Computed properties of PbSi3C3Sn (Pm)

PbSi3C3Sn was modelled from GeSi3C3Sn (Pm; itself made from SiC by substitution) by replacing Ge by Pb.

How was it computed?
The geometry is from PBE (420 eV cutoff) under symmetry constraints. Values from the machine-learned potential PET-OMAD-S follow a separate relaxation.

Computing times, on virtual CPUs of a shared Intel Xeon (Granite Rapids) server
Method | k-points | One run
PBE | 6×10×3 | 2.6 min on 2 CPUs
r2SCAN | 6×10×3 | 2.5 min on 1 CPU
PET-OMAD-S | n/a | under 1 s on 1 CPU
One run is the wall time to compute the 16-atom cell from scratch, at fixed geometry with those k-points, plus any analysis of its bands, orbitals and charges, which differs between methods.

A machine-learned potential finds that this structure, once disturbed, distorts and gains at least 14 meV per atom. The density of states is a broadened average over interpolated bands, and can be 20% or more from the value at the Fermi level itself. The formation energy's elemental references include diamond-cubic C.

Where are the atoms?
The crystal is monoclinic (Pm). Its primitive cell in fractional coordinates:
a, b, c = 5.294, 3.243, 15.185 Å; α, β, γ = 90°, 90.88°, 90°
C 0.6218 0 0.0125
C 0.1549 0 0.4932
C 0.1387 0.5 0.2901
C 0.5876 0 0.365
C 0.1229 0 0.122
C 0.6239 0.5 0.1848
Si 0.5732 0.5 0.9432
Si 0.9816 0 0.0067
Si 0.5023 0 0.4889
Si 0.49 0.5 0.3027
Si 0.4936 0 0.1272
Si 0.9944 0.5 0.1789
Pb 0.0797 0.5 0.8537
Pb 0.5771 0.5 0.6839
Sn 0.0621 0.5 0.582
Sn 0.9962 0 0.3653

What is known of its stability?
At 0 K, PET-OMAD-S finds it unstable, with imaginary vibration in a supercell of 64 atoms (down to 150i cm⁻¹). In PBE it is unstable against its elements.

What does the calculation predict?
Property | Method and value
Formation energy (eV/atom) | PBE gives 0.294, PET-OMAD-S gives 0.273
Volume per atom (Å³) | PBE gives 16.29, PET-OMAD-S gives 15.62
Density of states within 0.4 eV of E_F (states/eV per atom) | PBE gives 0.18

It has no band gap in PBE, and the states at the Fermi level are mainly Si p and Pb p.